Crystal record: Pb5S2Se2Te (I4mm)

Pb5S2Se2Te was built from Cd5S2Se2Te (I4mm; itself made from CdSe by substitution) by replacing Cd by Pb.

The geometry is from PBEsol (VASP, 450 eV cutoff) under symmetry constraints. Single-point runs followed with SCAN (VASP). Values from the machine-learned potential PET-MAD-S 1.6 follow a separate relaxation.

Computing times, on virtual CPUs of a shared server
Method | k-points | One run
PBEsol (VASP) | 6×6×6 | 3.1 min on 2 CPUs
SCAN (VASP) | 6×6×6 | 14 min on 6 CPUs
PET-MAD-S 1.6 | n/a | under 1 s on 1 CPU
One run is the wall time to compute the 10-atom cell from scratch, at fixed geometry with those k-points, plus any analysis of its bands, orbitals and charges, which differs between methods.

Spin-orbit coupling is left out of the properties listed below, though the crystal holds Pb and Te. The formation energy's elemental references include the S8 molecule. In PBEsol, the valence edge lies off the points of symmetry and was only roughly located, which at times puts the hole mass 10% or more off.

Tetragonal, I4mm (No. 107), with a = 4.314 Å, c = 30.666 Å
S 2a (0, 0, 0.6965), 2a (0, 0, 0.5019)
Se 2a (0, 0, 0.0991), 2a (0, 0, 0.2968)
Pb 2a (0, 0, 0.0037), 2a (0, 0, 0.6026), 2a (0, 0, 0.2012), 2a (0, 0, 0.7934), 2a (0, 0, 0.4091)
Te 2a (0, 0, 0.8958)

Property | Method and value
Band gap (eV) | PBEsol gives 0.30, SCAN gives 0.41
Formation energy (eV/atom) | PBEsol gives −0.477, PET-MAD-S 1.6 gives −0.627
Volume per atom (Å³) | PBEsol gives 28.53, PET-MAD-S 1.6 gives 29.78
Harmonic-mean electron mass (m_e) | PBEsol gives 0.884
Harmonic-mean hole mass (m_e) | PBEsol gives 0.20

In PBEsol the gap is nearly direct. Local-orbital PBE in the program SIESTA disagrees on the harmonic-mean electron mass, giving 0.543 m_e.

At 0 K, PET-MAD-S 1.6 finds it unstable, with imaginary vibration at the zone centre (down to 57i cm⁻¹).